Relaxed structures: Hf2Nb4CN5

One point defect at a time was put into Hf2Nb4CN5: N vacancy (site 1 of 5); Hf vacancy (next to 3 C and 3 N). The perfect cell has 48 atoms. Its lattice was held, and the atoms relaxed.

Hf2Nb4CN5 (P3m1), relaxed in r2SCAN+SOC:
{"group": "P3m1", "cell": {"a": 3.045, "c": 16.538}, "sites": [["C", "1a", 0, 0, 0.6694], ["Hf", "1b", "1/3", "2/3", 0.5857], ["Hf", "1c", "2/3", "1/3", 0.4176], ["N", "1a", 0, 0, 0.1666], ["N", "1a", 0, 0, 0.3307], ["N", "1a", 0, 0, 0.4984], ["N", "1a", 0, 0, 0.8352], ["N", "1a", 0, 0, 0.9999], ["Nb", "1b", "1/3", "2/3", 0.2499], ["Nb", "1b", "1/3", "2/3", 0.916], ["Nb", "1c", "2/3", "1/3", 0.083], ["Nb", "1c", "2/3", "1/3", 0.7475]]}

A neutral N vacancy (site 1 of 5) in Hf2Nb4CN5 (P3m1), 48-atom cell, relaxed in r2SCAN:
{"group": "P3m1", "cell": {"a": 6.091, "c": 16.543}, "sites": [["C", "1a", 0, 0, 0.6743], ["C", "3d", 0.501, 0.0019, 0.6706], ["Hf", "1b", "1/3", "2/3", 0.4173], ["Hf", "1c", "2/3", "1/3", 0.5848], ["Hf", "3d", 0.1662, 0.3323, 0.5868], ["Hf", "3d", 0.3325, 0.1662, 0.4178], ["N", "1a", 0, 0, 0.1656], ["N", "1a", 0, 0, 0.3304], ["N", "1a", 0, 0, 0.4987], ["N", "1a", 0, 0, 0.9969], ["N", "3d", 0.0011, 0.5005, 0.4985], ["N", "3d", 0.0023, 0.5012, 0.8358], ["N", "3d", 0.5001, 0.0001, 0.1658], ["N", "3d", 0.5002, 0.0004, 0.3302], ["N", "3d", 0.5016, 0.0032, 0.9996], ["Nb", "1b", "1/3", "2/3", 0.0819], ["Nb", "1b", "1/3", "2/3", 0.7495], ["Nb", "1c", "2/3", "1/3", 0.2495], ["Nb", "1c", "2/3", "1/3", 0.9153], ["Nb", "3d", 0.1665, 0.333, 0.2493], ["Nb", "3d", 0.1692, 0.3385, 0.9145], ["Nb", "3d", 0.3332, 0.1666, 0.0817], ["Nb", "3d", 0.3368, 0.1684, 0.7493]]}

A neutral N vacancy (site 1 of 5) in Hf2Nb4CN5 (P3m1), 48-atom cell, relaxed in PBEsol:
{"group": "P3m1", "cell": {"a": 6.062, "c": 16.375}, "sites": [["C", "1a", 0, 0, 0.6753], ["C", "3d", 0.5011, 0.0022, 0.6714], ["Hf", "1b", "1/3", "2/3", 0.4167], ["Hf", "1c", "2/3", "1/3", 0.5852], ["Hf", "3d", 0.1662, 0.3324, 0.5869], ["Hf", "3d", 0.3327, 0.1663, 0.4172], ["N", "1a", 0, 0, 0.1651], ["N", "1a", 0, 0, 0.3293], ["N", "1a", 0, 0, 0.4985], ["N", "1a", 0, 0, 0.9967], ["N", "3d", 0.0009, 0.5005, 0.4983], ["N", "3d", 0.0024, 0.5012, 0.8364], ["N", "3d", 0.5001, 0.0002, 0.1653], ["N", "3d", 0.5001, 0.0002, 0.3292], ["N", "3d", 0.5015, 0.003, 0.9998], ["Nb", "1b", "1/3", "2/3", 0.0817], ["Nb", "1b", "1/3", "2/3", 0.7506], ["Nb", "1c", "2/3", "1/3", 0.2487], ["Nb", "1c", "2/3", "1/3", 0.9155], ["Nb", "3d", 0.1666, 0.3331, 0.2486], ["Nb", "3d", 0.1692, 0.3384, 0.9153], ["Nb", "3d", 0.3331, 0.1665, 0.0815], ["Nb", "3d", 0.3366, 0.1683, 0.7503]]}

A neutral N vacancy (site 1 of 5) in Hf2Nb4CN5 (P3m1), 48-atom cell, relaxed in r2SCAN+SOC:
{"group": "P3m1", "cell": {"a": 6.09, "c": 16.538}, "sites": [["C", "1a", 0, 0, 0.6741], ["C", "3d", 0.501, 0.0019, 0.6704], ["Hf", "1b", "1/3", "2/3", 0.4174], ["Hf", "1c", "2/3", "1/3", 0.5847], ["Hf", "3d", 0.1662, 0.3323, 0.5868], ["Hf", "3d", 0.3325, 0.1663, 0.4179], ["N", "1a", 0, 0, 0.1657], ["N", "1a", 0, 0, 0.3305], ["N", "1a", 0, 0, 0.4987], ["N", "1a", 0, 0, 0.9969], ["N", "3d", 0.0011, 0.5005, 0.4985], ["N", "3d", 0.0023, 0.5011, 0.8358], ["N", "3d", 0.5001, 0.0002, 0.1659], ["N", "3d", 0.5002, 0.0004, 0.3303], ["N", "3d", 0.5016, 0.0032, 0.9996], ["Nb", "1b", "1/3", "2/3", 0.0819], ["Nb", "1b", "1/3", "2/3", 0.7494], ["Nb", "1c", "2/3", "1/3", 0.2495], ["Nb", "1c", "2/3", "1/3", 0.9152], ["Nb", "3d", 0.1665, 0.333, 0.2494], ["Nb", "3d", 0.1692, 0.3385, 0.9145], ["Nb", "3d", 0.3332, 0.1666, 0.0818], ["Nb", "3d", 0.3368, 0.1684, 0.7492]]}

A neutral Hf vacancy (next to 3 C and 3 N) in Hf2Nb4CN5 (P3m1), 48-atom cell, relaxed in r2SCAN:
{"group": "P3m1", "cell": {"a": 6.091, "c": 16.543}, "sites": [["C", "1b", "1/3", "2/3", 0.6684], ["C", "3d", 0.3377, 0.1689, 0.6715], ["Hf", "1c", "2/3", "1/3", 0.4156], ["Hf", "3d", 0.1632, 0.3265, 0.4203], ["Hf", "3d", 0.5031, 0.0062, 0.5864], ["N", "1b", "1/3", "2/3", 0.1673], ["N", "1b", "1/3", "2/3", 0.3321], ["N", "1b", "1/3", "2/3", 0.4985], ["N", "1b", "1/3", "2/3", 0.8349], ["N", "1b", "1/3", "2/3", 0.9999], ["N", "3d", 0.3315, 0.1657, 0.3304], ["N", "3d", 0.3317, 0.1659, 0.8353], ["N", "3d", 0.3336, 0.1668, 0.9999], ["N", "3d", 0.3338, 0.1669, 0.1668], ["N", "3d", 0.3457, 0.1728, 0.4955], ["Nb", "1a", 0, 0, 0.2501], ["Nb", "1a", 0, 0, 0.9155], ["Nb", "1c", "2/3", "1/3", 0.0831], ["Nb", "1c", "2/3", "1/3", 0.7483], ["Nb", "3d", 0.0007, 0.5004, 0.9154], ["Nb", "3d", 0.0008, 0.5004, 0.2509], ["Nb", "3d", 0.1644, 0.3288, 0.7448], ["Nb", "3d", 0.1667, 0.3333, 0.083]]}

A neutral Hf vacancy (next to 3 C and 3 N) in Hf2Nb4CN5 (P3m1), 48-atom cell, relaxed in PBEsol:
{"group": "P3m1", "cell": {"a": 6.062, "c": 16.375}, "sites": [["C", "1b", "1/3", "2/3", 0.6694], ["C", "3d", 0.3362, 0.1681, 0.6719], ["Hf", "1c", "2/3", "1/3", 0.4153], ["Hf", "3d", 0.1645, 0.3289, 0.4196], ["Hf", "3d", 0.5029, 0.0058, 0.5859], ["N", "1b", "1/3", "2/3", 0.1665], ["N", "1b", "1/3", "2/3", 0.3309], ["N", "1b", "1/3", "2/3", 0.4988], ["N", "1b", "1/3", "2/3", 0.8355], ["N", "1b", "1/3", "2/3", 0.9999], ["N", "3d", 0.3313, 0.1657, 0.3295], ["N", "3d", 0.3317, 0.1658, 0.8359], ["N", "3d", 0.3335, 0.1668, 0.9998], ["N", "3d", 0.3337, 0.1669, 0.1662], ["N", "3d", 0.3429, 0.1714, 0.4962], ["Nb", "1a", 0, 0, 0.2497], ["Nb", "1a", 0, 0, 0.916], ["Nb", "1c", "2/3", "1/3", 0.0829], ["Nb", "1c", "2/3", "1/3", 0.7493], ["Nb", "3d", 0.0005, 0.5002, 0.2502], ["Nb", "3d", 0.0005, 0.5002, 0.9158], ["Nb", "3d", 0.1649, 0.3298, 0.7461], ["Nb", "3d", 0.1667, 0.3333, 0.0829]]}

A neutral Hf vacancy (next to 3 C and 3 N) in Hf2Nb4CN5 (P3m1), 48-atom cell, relaxed in r2SCAN+SOC:
{"group": "P3m1", "cell": {"a": 6.09, "c": 16.538}, "sites": [["C", "1b", "1/3", "2/3", 0.6683], ["C", "3d", 0.3377, 0.1689, 0.6714], ["Hf", "1c", "2/3", "1/3", 0.4156], ["Hf", "3d", 0.1632, 0.3265, 0.4203], ["Hf", "3d", 0.5031, 0.0062, 0.5863], ["N", "1b", "1/3", "2/3", 0.1673], ["N", "1b", "1/3", "2/3", 0.3322], ["N", "1b", "1/3", "2/3", 0.4985], ["N", "1b", "1/3", "2/3", 0.8349], ["N", "1b", "1/3", "2/3", 0.9999], ["N", "3d", 0.3315, 0.1658, 0.3305], ["N", "3d", 0.3318, 0.1659, 0.8353], ["N", "3d", 0.3336, 0.1668, 0.9999], ["N", "3d", 0.3338, 0.1669, 0.1669], ["N", "3d", 0.3457, 0.1728, 0.4955], ["Nb", "1a", 0, 0, 0.2502], ["Nb", "1a", 0, 0, 0.9155], ["Nb", "1c", "2/3", "1/3", 0.0831], ["Nb", "1c", "2/3", "1/3", 0.7482], ["Nb", "3d", 0.0008, 0.5004, 0.9153], ["Nb", "3d", 0.0008, 0.5004, 0.251], ["Nb", "3d", 0.1644, 0.3288, 0.7447], ["Nb", "3d", 0.1667, 0.3333, 0.0831]]}
